Relaxed structures: TaNbN2

The amount of C in TaNbN2 was varied, by putting it in place of one N atom (next to 4 Nb and 2 Ta) in cells of 32, 16 and 8 atoms. In each cell the atoms and the lattice relaxed.

C substituting for N (next to 4 Nb and 2 Ta) in TaNbN2 (Pmm2), 6.25% C, relaxed in PBEsol (VASP):
{"group": "Fmm2", "cell": {"a": 11.448, "b": 11.738, "c": 10.173}, "sites": [["C", "4a", 0, 0, 0.3342], ["N", "4a", 0, 0, 0.8353], ["N", "8b", 0.25, 0.25, 0.3358], ["N", "8c", 0, 0.1253, 0.5826], ["N", "8c", 0, 0.1253, 0.0809], ["N", "8c", 0, 0.2495, 0.835], ["N", "8d", 0.2494, 0, 0.8351], ["N", "16e", 0.2499, 0.1252, 0.0812], ["Nb", "16e", 0.1248, 0.1251, 0.2503], ["Nb", "16e", 0.125, 0.1249, 0.7507], ["Ta", "8d", 0.1246, 0, 0.4995], ["Ta", "8d", 0.125, 0, 0.9997], ["Ta", "16e", 0.125, 0.2498, 0.4995]]}

C substituting for N (next to 4 Nb and 2 Ta) in TaNbN2 (Pmm2), 12.5% C, relaxed in PBEsol (VASP):
{"group": "Fmm2", "cell": {"a": 5.881, "b": 11.438, "c": 10.193}, "sites": [["C", "4a", 0, 0, 0.6659], ["N", "4a", 0, 0, 0.1648], ["N", "8b", 0.25, 0.25, 0.4192], ["N", "8c", 0, 0.2498, 0.6642], ["N", "8d", 0.2497, 0, 0.9181], ["Nb", "16e", 0.2498, 0.1248, 0.7495], ["Ta", "8c", 0, 0.1246, 0.5006], ["Ta", "8c", 0, 0.125, 0.0003]]}

C substituting for N (next to 4 Nb and 2 Ta) in TaNbN2 (Pmm2), 25% C, relaxed in PBEsol (VASP):
8
Lattice="-2.8549 2.9517 0 -2.8549 -2.9517 0 2.8549 0 5.1197" pbc="T T T"
N -2.855 -1.459 0.833
N -2.855 1.459 0.833
Nb -1.427 -1.476 2.566
Nb -1.427 1.476 2.566
N -2.855 0 3.43
C 0 0 3.437
Ta -1.422 0 5.113
Ta 1.422 0 5.113
